Relaxed structures: Rh4CuAl5

Biaxial strain was applied to Rh4CuAl5 in the (001) plane. Positive strain is tensile. The atoms and the rest of the lattice relaxed, so that the only stress is the imposed one.

Rh4CuAl5 (P4/mmm), relaxed in PBEsol (Quantum ESPRESSO):
{"group": "P4/mmm", "cell": {"a": 2.959, "c": 14.952}, "sites": [["Al", "1d", 0.5, 0.5, 0.5], ["Al", "2h", 0.5, 0.5, 0.0988], ["Al", "2h", 0.5, 0.5, 0.2992], ["Cu", "1a", 0, 0, 0], ["Rh", "2g", 0, 0, 0.1987], ["Rh", "2g", 0, 0, 0.4001]]}

Rh4CuAl5 (P4/mmm), relaxed in BLYP (VASP):
{"group": "P4/mmm", "cell": {"a": 3.025, "c": 15.319}, "sites": [["Al", "1d", 0.5, 0.5, 0.5], ["Al", "2h", 0.5, 0.5, 0.0997], ["Al", "2h", 0.5, 0.5, 0.2994], ["Cu", "1a", 0, 0, 0], ["Rh", "2g", 0, 0, 0.1987], ["Rh", "2g", 0, 0, 0.4002]]}

Rh4CuAl5 (P4/mmm), relaxed in SOGGA11 (VASP):
{"group": "P4/mmm", "cell": {"a": 2.985, "c": 15.187}, "sites": [["Al", "1d", 0.5, 0.5, 0.5], ["Al", "2h", 0.5, 0.5, 0.1026], ["Al", "2h", 0.5, 0.5, 0.3009], ["Cu", "1a", 0, 0, 0], ["Rh", "2g", 0, 0, 0.2008], ["Rh", "2g", 0, 0, 0.4009]]}

Rh4CuAl5 (P4/mmm), -2.4% biaxial strain in the (001) plane, relaxed in r2SCAN (VASP):
{"group": "P4/mmm", "cell": {"a": 2.893, "c": 15.329}, "sites": [["Al", "1d", 0.5, 0.5, 0.5], ["Al", "2h", 0.5, 0.5, 0.0993], ["Al", "2h", 0.5, 0.5, 0.2995], ["Cu", "1a", 0, 0, 0], ["Rh", "2g", 0, 0, 0.1992], ["Rh", "2g", 0, 0, 0.4002]]}

Rh4CuAl5 (P4/mmm), -2.4% biaxial strain in the (001) plane, relaxed in PBEsol (Quantum ESPRESSO):
{"group": "P4/mmm", "cell": {"a": 2.888, "c": 15.343}, "sites": [["Al", "1d", 0.5, 0.5, 0.5], ["Al", "2h", 0.5, 0.5, 0.0995], ["Al", "2h", 0.5, 0.5, 0.2996], ["Cu", "1a", 0, 0, 0], ["Rh", "2g", 0, 0, 0.1992], ["Rh", "2g", 0, 0, 0.4002]]}

Rh4CuAl5 (P4/mmm), -2.4% biaxial strain in the (001) plane, relaxed in BLYP (VASP):
{"group": "P4/mmm", "cell": {"a": 2.953, "c": 15.726}, "sites": [["Al", "1d", 0.5, 0.5, 0.5], ["Al", "2h", 0.5, 0.5, 0.1006], ["Al", "2h", 0.5, 0.5, 0.2998], ["Cu", "1a", 0, 0, 0], ["Rh", "2g", 0, 0, 0.1993], ["Rh", "2g", 0, 0, 0.4002]]}

Rh4CuAl5 (P4/mmm), -2.4% biaxial strain in the (001) plane, relaxed in SOGGA11 (VASP):
{"group": "P4/mmm", "cell": {"a": 2.914, "c": 15.602}, "sites": [["Al", "1d", 0.5, 0.5, 0.5], ["Al", "2h", 0.5, 0.5, 0.1041], ["Al", "2h", 0.5, 0.5, 0.3017], ["Cu", "1a", 0, 0, 0], ["Rh", "2g", 0, 0, 0.2016], ["Rh", "2g", 0, 0, 0.401]]}

Rh4CuAl5 (P4/mmm), -1.2% biaxial strain in the (001) plane, relaxed in r2SCAN (VASP):
{"group": "P4/mmm", "cell": {"a": 2.929, "c": 15.137}, "sites": [["Al", "1d", 0.5, 0.5, 0.5], ["Al", "2h", 0.5, 0.5, 0.0991], ["Al", "2h", 0.5, 0.5, 0.2994], ["Cu", "1a", 0, 0, 0], ["Rh", "2g", 0, 0, 0.199], ["Rh", "2g", 0, 0, 0.4002]]}

Rh4CuAl5 (P4/mmm), -1.2% biaxial strain in the (001) plane, relaxed in PBEsol (Quantum ESPRESSO):
{"group": "P4/mmm", "cell": {"a": 2.923, "c": 15.13}, "sites": [["Al", "1d", 0.5, 0.5, 0.5], ["Al", "2h", 0.5, 0.5, 0.0992], ["Al", "2h", 0.5, 0.5, 0.2995], ["Cu", "1a", 0, 0, 0], ["Rh", "2g", 0, 0, 0.1992], ["Rh", "2g", 0, 0, 0.4002]]}

Rh4CuAl5 (P4/mmm), -1.2% biaxial strain in the (001) plane, relaxed in BLYP (VASP):
{"group": "P4/mmm", "cell": {"a": 2.989, "c": 15.492}, "sites": [["Al", "1d", 0.5, 0.5, 0.5], ["Al", "2h", 0.5, 0.5, 0.1002], ["Al", "2h", 0.5, 0.5, 0.2997], ["Cu", "1a", 0, 0, 0], ["Rh", "2g", 0, 0, 0.1993], ["Rh", "2g", 0, 0, 0.4004]]}

Rh4CuAl5 (P4/mmm), -1.2% biaxial strain in the (001) plane, relaxed in SOGGA11 (VASP):
{"group": "P4/mmm", "cell": {"a": 2.95, "c": 15.362}, "sites": [["Al", "1d", 0.5, 0.5, 0.5], ["Al", "2h", 0.5, 0.5, 0.1033], ["Al", "2h", 0.5, 0.5, 0.3013], ["Cu", "1a", 0, 0, 0], ["Rh", "2g", 0, 0, 0.2015], ["Rh", "2g", 0, 0, 0.4011]]}

Rh4CuAl5 (P4/mmm), +1.2% biaxial strain in the (001) plane, relaxed in r2SCAN (VASP):
{"group": "P4/mmm", "cell": {"a": 3.0, "c": 14.813}, "sites": [["Al", "1d", 0.5, 0.5, 0.5], ["Al", "2h", 0.5, 0.5, 0.0984], ["Al", "2h", 0.5, 0.5, 0.2988], ["Cu", "1a", 0, 0, 0], ["Rh", "2g", 0, 0, 0.1981], ["Rh", "2g", 0, 0, 0.3998]]}

Rh4CuAl5 (P4/mmm), +1.2% biaxial strain in the (001) plane, relaxed in PBEsol (Quantum ESPRESSO):
{"group": "P4/mmm", "cell": {"a": 2.994, "c": 14.785}, "sites": [["Al", "1d", 0.5, 0.5, 0.5], ["Al", "2h", 0.5, 0.5, 0.0984], ["Al", "2h", 0.5, 0.5, 0.2989], ["Cu", "1a", 0, 0, 0], ["Rh", "2g", 0, 0, 0.1981], ["Rh", "2g", 0, 0, 0.3999]]}

Rh4CuAl5 (P4/mmm), +1.2% biaxial strain in the (001) plane, relaxed in BLYP (VASP):
{"group": "P4/mmm", "cell": {"a": 3.062, "c": 15.146}, "sites": [["Al", "1d", 0.5, 0.5, 0.5], ["Al", "2h", 0.5, 0.5, 0.0992], ["Al", "2h", 0.5, 0.5, 0.2989], ["Cu", "1a", 0, 0, 0], ["Rh", "2g", 0, 0, 0.198], ["Rh", "2g", 0, 0, 0.4]]}

Rh4CuAl5 (P4/mmm), +1.2% biaxial strain in the (001) plane, relaxed in SOGGA11 (VASP):
{"group": "P4/mmm", "cell": {"a": 3.021, "c": 15.019}, "sites": [["Al", "1d", 0.5, 0.5, 0.5], ["Al", "2h", 0.5, 0.5, 0.1021], ["Al", "2h", 0.5, 0.5, 0.3004], ["Cu", "1a", 0, 0, 0], ["Rh", "2g", 0, 0, 0.2001], ["Rh", "2g", 0, 0, 0.4006]]}

Rh4CuAl5 (P4/mmm), +2.4% biaxial strain in the (001) plane, relaxed in r2SCAN (VASP):
{"group": "P4/mmm", "cell": {"a": 3.036, "c": 14.665}, "sites": [["Al", "1d", 0.5, 0.5, 0.5], ["Al", "2h", 0.5, 0.5, 0.0981], ["Al", "2h", 0.5, 0.5, 0.2985], ["Cu", "1a", 0, 0, 0], ["Rh", "2g", 0, 0, 0.1975], ["Rh", "2g", 0, 0, 0.3996]]}

Rh4CuAl5 (P4/mmm), +2.4% biaxial strain in the (001) plane, relaxed in PBEsol (Quantum ESPRESSO):
{"group": "P4/mmm", "cell": {"a": 3.03, "c": 14.625}, "sites": [["Al", "1d", 0.5, 0.5, 0.5], ["Al", "2h", 0.5, 0.5, 0.098], ["Al", "2h", 0.5, 0.5, 0.2985], ["Cu", "1a", 0, 0, 0], ["Rh", "2g", 0, 0, 0.1975], ["Rh", "2g", 0, 0, 0.3996]]}

Rh4CuAl5 (P4/mmm), +2.4% biaxial strain in the (001) plane, relaxed in BLYP (VASP):
{"group": "P4/mmm", "cell": {"a": 3.098, "c": 14.971}, "sites": [["Al", "1d", 0.5, 0.5, 0.5], ["Al", "2h", 0.5, 0.5, 0.0987], ["Al", "2h", 0.5, 0.5, 0.2985], ["Cu", "1a", 0, 0, 0], ["Rh", "2g", 0, 0, 0.1971], ["Rh", "2g", 0, 0, 0.3997]]}

Rh4CuAl5 (P4/mmm), +2.4% biaxial strain in the (001) plane, relaxed in SOGGA11 (VASP):
{"group": "P4/mmm", "cell": {"a": 3.057, "c": 14.859}, "sites": [["Al", "1d", 0.5, 0.5, 0.5], ["Al", "2h", 0.5, 0.5, 0.1016], ["Al", "2h", 0.5, 0.5, 0.3], ["Cu", "1a", 0, 0, 0], ["Rh", "2g", 0, 0, 0.1994], ["Rh", "2g", 0, 0, 0.4004]]}

Rh4CuAl5 (P4/mmm), +2.4% biaxial strain in the (001) plane, other dimensions held, relaxed in r2SCAN (VASP):
{"group": "P4/mmm", "cell": {"a": 3.036, "c": 14.97}, "sites": [["Al", "1d", 0.5, 0.5, 0.5], ["Al", "2h", 0.5, 0.5, 0.0993], ["Al", "2h", 0.5, 0.5, 0.2992], ["Cu", "1a", 0, 0, 0], ["Rh", "2g", 0, 0, 0.1986], ["Rh", "2g", 0, 0, 0.4]]}

Rh4CuAl5 (P4/mmm), +2.4% biaxial strain in the (001) plane, other dimensions held, relaxed in PBEsol (Quantum ESPRESSO):
{"group": "P4/mmm", "cell": {"a": 3.03, "c": 14.952}, "sites": [["Al", "1d", 0.5, 0.5, 0.5], ["Al", "2h", 0.5, 0.5, 0.0994], ["Al", "2h", 0.5, 0.5, 0.2993], ["Cu", "1a", 0, 0, 0], ["Rh", "2g", 0, 0, 0.1987], ["Rh", "2g", 0, 0, 0.4001]]}

Rh4CuAl5 (P4/mmm), +2.4% biaxial strain in the (001) plane, other dimensions held, relaxed in BLYP (VASP):
{"group": "P4/mmm", "cell": {"a": 3.098, "c": 15.316}, "sites": [["Al", "1d", 0.5, 0.5, 0.5], ["Al", "2h", 0.5, 0.5, 0.1004], ["Al", "2h", 0.5, 0.5, 0.2994], ["Cu", "1a", 0, 0, 0], ["Rh", "2g", 0, 0, 0.1986], ["Rh", "2g", 0, 0, 0.4002]]}

Rh4CuAl5 (P4/mmm), +2.4% biaxial strain in the (001) plane, other dimensions held, relaxed in SOGGA11 (VASP):
{"group": "P4/mmm", "cell": {"a": 3.057, "c": 15.187}, "sites": [["Al", "1d", 0.5, 0.5, 0.5], ["Al", "2h", 0.5, 0.5, 0.1031], ["Al", "2h", 0.5, 0.5, 0.3009], ["Cu", "1a", 0, 0, 0], ["Rh", "2g", 0, 0, 0.2007], ["Rh", "2g", 0, 0, 0.4009]]}
